Relaxed structures: Ti3AlC

In Ti3AlC, one Al atom in 7 was replaced by Ni or Tl. All runs used one cell of 35 atoms, in which the atoms and the lattice relaxed.

Ti3AlC (R-3m), relaxed in r2SCAN+rVV10:
{"group": "R-3m", "cell": {"a": 5.884, "c": 7.204}, "sites": [["Al", "3a", 0, 0, 0], ["C", "3b", 0, 0, 0.5], ["Ti", "9e", 0, 0.5, 0]]}

Ni substituting for Al in Ti3AlC (R-3m), 1 in 7, relaxed in r2SCAN:
{"group": "R-3", "cell": {"a": 15.561, "c": 7.195}, "sites": [["Al", "18f", 0.0479, 0.2382, 0.6657], ["C", "3b", 0, 0, 0.5], ["C", "18f", 0.0475, 0.2378, 0.1668], ["Ni", "3a", 0, 0, 0], ["Ti", "9e", 0, 0.5, 0], ["Ti", "18f", 0.0228, 0.1173, 0.329], ["Ti", "18f", 0.0232, 0.6186, 0.335], ["Ti", "18f", 0.07, 0.8589, 0.0013]]}

Ni substituting for Al in Ti3AlC (R-3m), 1 in 7, relaxed in PBEsol:
{"group": "R-3", "cell": {"a": 15.462, "c": 7.15}, "sites": [["Al", "18f", 0.0479, 0.2383, 0.6653], ["C", "3b", 0, 0, 0.5], ["C", "18f", 0.0475, 0.2379, 0.1668], ["Ni", "3a", 0, 0, 0], ["Ti", "9e", 0, 0.5, 0], ["Ti", "18f", 0.0228, 0.1172, 0.329], ["Ti", "18f", 0.0231, 0.6184, 0.3353], ["Ti", "18f", 0.0699, 0.8591, 0.0012]]}

Ni substituting for Al in Ti3AlC (R-3m), 1 in 7, relaxed in r2SCAN+rVV10:
{"group": "R-3", "cell": {"a": 15.533, "c": 7.183}, "sites": [["Al", "18f", 0.0478, 0.2382, 0.6656], ["C", "3b", 0, 0, 0.5], ["C", "18f", 0.0475, 0.2378, 0.1668], ["Ni", "3a", 0, 0, 0], ["Ti", "9e", 0, 0.5, 0], ["Ti", "18f", 0.0228, 0.1172, 0.3289], ["Ti", "18f", 0.0231, 0.6185, 0.3352], ["Ti", "18f", 0.0699, 0.859, 0.0013]]}

Ni substituting for Al in Ti3AlC (R-3m), 1 in 7, relaxed in HSE06:
{"group": "R-3", "cell": {"a": 15.487, "c": 7.158}, "sites": [["Al", "18f", 0.0479, 0.2379, 0.6662], ["C", "3b", 0, 0, 0.5], ["C", "18f", 0.0474, 0.2374, 0.1668], ["Ni", "3a", 0, 0, 0], ["Ti", "9e", 0, 0.5, 0], ["Ti", "18f", 0.0229, 0.1175, 0.3295], ["Ti", "18f", 0.0231, 0.6191, 0.3344], ["Ti", "18f", 0.0704, 0.8584, 0.0011]]}

Tl substituting for Al in Ti3AlC (R-3m), 1 in 7, relaxed in r2SCAN:
{"group": "R-3", "cell": {"a": 15.63, "c": 7.232}, "sites": [["Al", "18f", 0.0478, 0.2373, 0.6695], ["C", "3b", 0, 0, 0.5], ["C", "18f", 0.0475, 0.2376, 0.1663], ["Ti", "9e", 0, 0.5, 0], ["Ti", "18f", 0.025, 0.6218, 0.3275], ["Ti", "18f", 0.0254, 0.1214, 0.338], ["Ti", "18f", 0.0735, 0.8539, 0.9986], ["Tl", "3a", 0, 0, 0]]}

Tl substituting for Al in Ti3AlC (R-3m), 1 in 7, relaxed in PBEsol:
{"group": "R-3", "cell": {"a": 15.528, "c": 7.186}, "sites": [["Al", "18f", 0.0478, 0.2373, 0.6695], ["C", "3b", 0, 0, 0.5], ["C", "18f", 0.0476, 0.2377, 0.1664], ["Ti", "9e", 0, 0.5, 0], ["Ti", "18f", 0.0249, 0.6215, 0.3282], ["Ti", "18f", 0.0252, 0.1211, 0.3376], ["Ti", "18f", 0.0733, 0.8542, 0.9988], ["Tl", "3a", 0, 0, 0]]}

Tl substituting for Al in Ti3AlC (R-3m), 1 in 7, relaxed in r2SCAN+rVV10:
{"group": "R-3", "cell": {"a": 15.601, "c": 7.219}, "sites": [["Al", "18f", 0.0478, 0.2373, 0.6696], ["C", "3b", 0, 0, 0.5], ["C", "18f", 0.0475, 0.2376, 0.1662], ["Ti", "9e", 0, 0.5, 0], ["Ti", "18f", 0.0251, 0.6219, 0.3274], ["Ti", "18f", 0.0254, 0.1213, 0.3379], ["Ti", "18f", 0.0735, 0.854, 0.9986], ["Tl", "3a", 0, 0, 0]]}

Tl substituting for Al in Ti3AlC (R-3m), 1 in 7, relaxed in HSE06:
{"group": "R-3", "cell": {"a": 15.552, "c": 7.193}, "sites": [["Al", "18f", 0.0478, 0.2371, 0.6701], ["C", "3b", 0, 0, 0.5], ["C", "18f", 0.0475, 0.2375, 0.1662], ["Ti", "9e", 0, 0.5, 0], ["Ti", "18f", 0.0252, 0.6223, 0.3265], ["Ti", "18f", 0.0256, 0.1216, 0.3384], ["Ti", "18f", 0.0736, 0.8536, 0.9986], ["Tl", "3a", 0, 0, 0]]}
